Relaxed structures: TaVMn2Ir2Al2

One point defect at a time was put into TaVMn2Ir2Al2: Mn-on-V antisite; V-on-Mn antisite; Mn-on-Ta antisite. The perfect cell has 32 atoms. Its lattice was held, and the atoms relaxed.

TaVMn2Ir2Al2 (P-4m2), relaxed in r2SCAN:
{"group": "P-4m2", "cell": {"a": 4.228, "c": 5.99}, "sites": [["Al", "1b", 0.5, 0.5, 0], ["Al", "1d", 0, 0, 0.5], ["Ir", "2g", 0, 0.5, 0.7443], ["Mn", "2g", 0, 0.5, 0.2603], ["Ta", "1a", 0, 0, 0], ["V", "1c", 0.5, 0.5, 0.5]]}

TaVMn2Ir2Al2 (P-4m2), relaxed in PBEsol:
{"group": "P-4m2", "cell": {"a": 4.21, "c": 5.967}, "sites": [["Al", "1b", 0.5, 0.5, 0], ["Al", "1d", 0, 0, 0.5], ["Ir", "2g", 0, 0.5, 0.7443], ["Mn", "2g", 0, 0.5, 0.2608], ["Ta", "1a", 0, 0, 0], ["V", "1c", 0.5, 0.5, 0.5]]}

A neutral Mn-on-V antisite in TaVMn2Ir2Al2 (P-4m2), 32-atom cell, spin-polarized, relaxed in r2SCAN (doubtful):
{"group": "I-4m2", "cell": {"a": 8.455, "c": 11.98}, "sites": [["Al", "2a", 0, 0, 0], ["Al", "2b", 0, 0, 0.5], ["Al", "4f", 0, 0.5, 0.0007], ["Al", "8h", 0.2496, 0.2504, 0.25], ["Ir", "8i", 0, 0.2471, 0.1269], ["Ir", "8i", 0, 0.2495, 0.6277], ["Mn", "2c", 0, 0.5, 0.25], ["Mn", "8i", 0, 0.251, 0.3692], ["Mn", "8i", 0, 0.2513, 0.8696], ["Ta", "8g", 0.2499, 0.2499, 0], ["V", "2d", 0, 0.5, 0.75], ["V", "4e", 0, 0, 0.2498]]}

A neutral Mn-on-V antisite in TaVMn2Ir2Al2 (P-4m2), 32-atom cell, spin-polarized, relaxed in PBEsol:
{"group": "I-4m2", "cell": {"a": 8.42, "c": 11.933}, "sites": [["Al", "2a", 0, 0, 0], ["Al", "2b", 0, 0, 0.5], ["Al", "4f", 0, 0.5, 0.0008], ["Al", "8h", 0.2496, 0.2504, 0.25], ["Ir", "8i", 0, 0.2491, 0.1277], ["Ir", "8i", 0, 0.2497, 0.6279], ["Mn", "2c", 0, 0.5, 0.25], ["Mn", "8i", 0, 0.2508, 0.8694], ["Mn", "8i", 0, 0.2515, 0.3689], ["Ta", "8g", 0.25, 0.25, 0.5], ["V", "2d", 0, 0.5, 0.75], ["V", "4e", 0, 0, 0.2499]]}

A neutral V-on-Mn antisite in TaVMn2Ir2Al2 (P-4m2), 32-atom cell, spin-polarized, relaxed in r2SCAN:
32
Lattice="0 8.4554 0 -8.4554 0 0 4.2277 4.2277 5.99" pbc="T T T"
Ta -4.228 4.236 0.008
Al -6.327 6.342 0.01
Al -2.129 6.342 0.01
Ta -4.228 8.447 0.008
Ir -6.352 4.219 1.527
Ir -2.103 4.219 1.527
Ir -6.352 8.464 1.527
Ir -2.103 8.464 1.527
Mn -4.228 2.114 1.554
V 0 2.114 1.574
Mn -4.228 6.342 1.561
Mn 0 6.342 1.556
Al -4.228 4.238 2.984
Al 0 4.278 3.025
V -6.331 6.342 2.987
V -2.124 6.342 2.987
Al -4.228 8.445 2.984
Al 0 8.405 3.025
V -6.306 10.569 3.023
V -2.149 10.569 3.023
Mn -2.113 4.229 4.431
Mn 2.113 4.229 4.431
Mn -2.113 8.454 4.431
Mn 2.113 8.454 4.431
Ir -4.228 6.342 4.465
Ir 0 6.342 4.466
Ir -4.228 10.569 4.465
Ir 0 10.569 4.454
Al -2.084 6.342 5.958
Al 2.084 6.342 5.958
Ta -4.228 8.486 5.963
Ta -4.228 12.652 5.963

A neutral V-on-Mn antisite in TaVMn2Ir2Al2 (P-4m2), 32-atom cell, spin-polarized, relaxed in PBEsol:
32
Lattice="0 8.42 0 -8.42 0 0 4.21 4.21 5.9666" pbc="T T T"
Ta -4.21 4.219 0.007
Al -6.302 6.315 0.007
Al -2.118 6.315 0.007
Ta -4.21 8.411 0.007
Ir -6.324 4.204 1.524
Ir -2.096 4.204 1.524
Ir -6.324 8.426 1.524
Ir -2.096 8.426 1.524
Mn -4.21 2.105 1.553
V 0 2.105 1.571
Mn -4.21 6.315 1.558
Mn 0 6.315 1.555
Al -4.21 4.22 2.975
Al 0 4.258 3.009
V -6.305 6.315 2.976
V -2.115 6.315 2.976
Al -4.21 8.41 2.975
Al 0 8.372 3.009
V -6.282 10.525 3.003
V -2.138 10.525 3.003
Mn -2.104 4.21 4.411
Mn 2.104 4.21 4.411
Ir -4.21 6.315 4.449
Ir 0 6.315 4.449
Mn -2.104 8.42 4.411
Mn 2.104 8.42 4.411
Ir -4.21 10.525 4.442
Ir 0 10.525 4.429
Al -2.079 6.315 5.939
Al 2.079 6.315 5.939
Ta -4.21 8.448 5.944
Ta -4.21 12.602 5.944

A neutral Mn-on-Ta antisite in TaVMn2Ir2Al2 (P-4m2), 32-atom cell, spin-polarized, relaxed in r2SCAN (doubtful):
{"group": "I-4m2", "cell": {"a": 8.455, "c": 11.98}, "sites": [["Al", "2c", 0, 0.5, 0.25], ["Al", "2d", 0, 0.5, 0.75], ["Al", "4e", 0, 0, 0.2503], ["Al", "8g", 0.2487, 0.2487, 0], ["Ir", "8i", 0, 0.247, 0.8742], ["Ir", "8i", 0, 0.2502, 0.3734], ["Mn", "2a", 0, 0, 0], ["Mn", "8i", 0, 0.2493, 0.6293], ["Mn", "8i", 0, 0.2508, 0.1338], ["Ta", "2b", 0, 0, 0.5], ["Ta", "4f", 0, 0.5, 0.5028], ["V", "8h", 0.2484, 0.2516, 0.75]]}

A neutral Mn-on-Ta antisite in TaVMn2Ir2Al2 (P-4m2), 32-atom cell, spin-polarized, relaxed in PBEsol:
{"group": "I-4m2", "cell": {"a": 8.42, "c": 11.933}, "sites": [["Al", "2c", 0, 0.5, 0.25], ["Al", "2d", 0, 0.5, 0.75], ["Al", "4e", 0, 0, 0.2484], ["Al", "8g", 0.2478, 0.2478, 0], ["Ir", "8i", 0, 0.2478, 0.8733], ["Ir", "8i", 0, 0.2502, 0.3717], ["Mn", "2a", 0, 0, 0], ["Mn", "8i", 0, 0.2438, 0.1269], ["Mn", "8i", 0, 0.249, 0.6299], ["Ta", "2b", 0, 0, 0.5], ["Ta", "4f", 0, 0.5, 0.5002], ["V", "8h", 0.2492, 0.2508, 0.75]]}
